Relaxed structures: VO2

In VO2, one V atom in 8 was replaced by Ag, Cd or Pb. All runs used one cell of 24 atoms, in which the atoms and the lattice relaxed.

Ag substituting for V in VO2 (P42/mnm), 1 in 8, spin-polarized, relaxed in r2SCAN:
{"group": "Immm", "cell": {"a": 6.446, "b": 6.533, "c": 11.524}, "sites": [["Ag", "2a", 0, 0, 0], ["O", "4g", 0, 0.3221, 0], ["O", "4h", 0, 0.3039, 0.5], ["O", "8l", 0, 0.3004, 0.2379], ["O", "8m", 0.1926, 0, 0.3791], ["O", "8m", 0.2229, 0, 0.1494], ["V", "2c", 0, 0, 0.5], ["V", "4i", 0, 0, 0.2465], ["V", "4j", 0, 0.5, 0.1253], ["V", "4j", 0, 0.5, 0.3772]]}

Ag substituting for V in VO2 (P42/mnm), 1 in 8, spin-polarized, relaxed in PBEsol:
{"group": "Immm", "cell": {"a": 6.437, "b": 6.51, "c": 11.444}, "sites": [["Ag", "2a", 0, 0, 0], ["O", "4g", 0, 0.3209, 0], ["O", "4h", 0, 0.3038, 0.5], ["O", "8l", 0, 0.2981, 0.239], ["O", "8m", 0.193, 0, 0.3789], ["O", "8m", 0.2227, 0, 0.1499], ["V", "2c", 0, 0, 0.5], ["V", "4i", 0, 0, 0.2479], ["V", "4j", 0, 0.5, 0.1251], ["V", "4j", 0, 0.5, 0.3765]]}

Cd substituting for V in VO2 (P42/mnm), 1 in 8, spin-polarized, relaxed in r2SCAN:
{"group": "C2/m", "cell": {"a": 13.515, "b": 6.354, "c": 6.76, "beta": 119.37}, "sites": [["Cd", "2b", 0, 0.5, 0], ["O", "4g", 0, 0.1746, 0], ["O", "4h", 0, 0.3072, 0.5], ["O", "4i", 0.122, 0, 0.4247], ["O", "4i", 0.1288, 0, 0.8174], ["O", "4i", 0.1435, 0.5, 0.3568], ["O", "4i", 0.1496, 0.5, 0.933], ["O", "8j", 0.2429, 0.2034, 0.2478], ["V", "2c", 0, 0, 0.5], ["V", "4i", 0.1238, 0, 0.1718], ["V", "4i", 0.1279, 0.5, 0.5876], ["V", "4i", 0.249, 0, 0.7967]]}

Cd substituting for V in VO2 (P42/mnm), 1 in 8, spin-polarized, relaxed in PBEsol:
{"group": "C2/m", "cell": {"a": 13.189, "b": 6.461, "c": 6.565, "beta": 119.27}, "sites": [["Cd", "2d", 0, 0.5, 0.5], ["O", "4g", 0, 0.3088, 0], ["O", "4h", 0, 0.1757, 0.5], ["O", "4i", 0.1214, 0, 0.9266], ["O", "4i", 0.1231, 0, 0.3178], ["O", "4i", 0.1475, 0.5, 0.8609], ["O", "4i", 0.1498, 0.5, 0.4301], ["O", "8j", 0.2435, 0.2042, 0.7453], ["V", "2a", 0, 0, 0], ["V", "4i", 0.1267, 0, 0.657], ["V", "4i", 0.1291, 0.5, 0.1016], ["V", "4i", 0.2474, 0, 0.2816]]}

Pb substituting for V in VO2 (P42/mnm), 1 in 8, spin-polarized, relaxed in r2SCAN:
{"group": "Immm", "cell": {"a": 6.423, "b": 6.467, "c": 11.839}, "sites": [["O", "4g", 0, 0.1771, 0], ["O", "4h", 0, 0.1906, 0.5], ["O", "8l", 0, 0.2034, 0.241], ["O", "8m", 0.1977, 0.5, 0.3797], ["O", "8m", 0.2151, 0.5, 0.1429], ["Pb", "2d", 0, 0.5, 0], ["V", "2b", 0, 0.5, 0.5], ["V", "4i", 0, 0, 0.1328], ["V", "4i", 0, 0, 0.376], ["V", "4j", 0, 0.5, 0.2601]]}

Pb substituting for V in VO2 (P42/mnm), 1 in 8, spin-polarized, relaxed in PBEsol:
{"group": "Immm", "cell": {"a": 6.44, "b": 6.504, "c": 11.653}, "sites": [["O", "4g", 0, 0.1732, 0], ["O", "4h", 0, 0.1942, 0.5], ["O", "8l", 0, 0.2046, 0.2426], ["O", "8m", 0.1988, 0.5, 0.3789], ["O", "8m", 0.2176, 0.5, 0.1477], ["Pb", "2d", 0, 0.5, 0], ["V", "2b", 0, 0.5, 0.5], ["V", "4i", 0, 0, 0.1331], ["V", "4i", 0, 0, 0.3748], ["V", "4j", 0, 0.5, 0.2612]]}
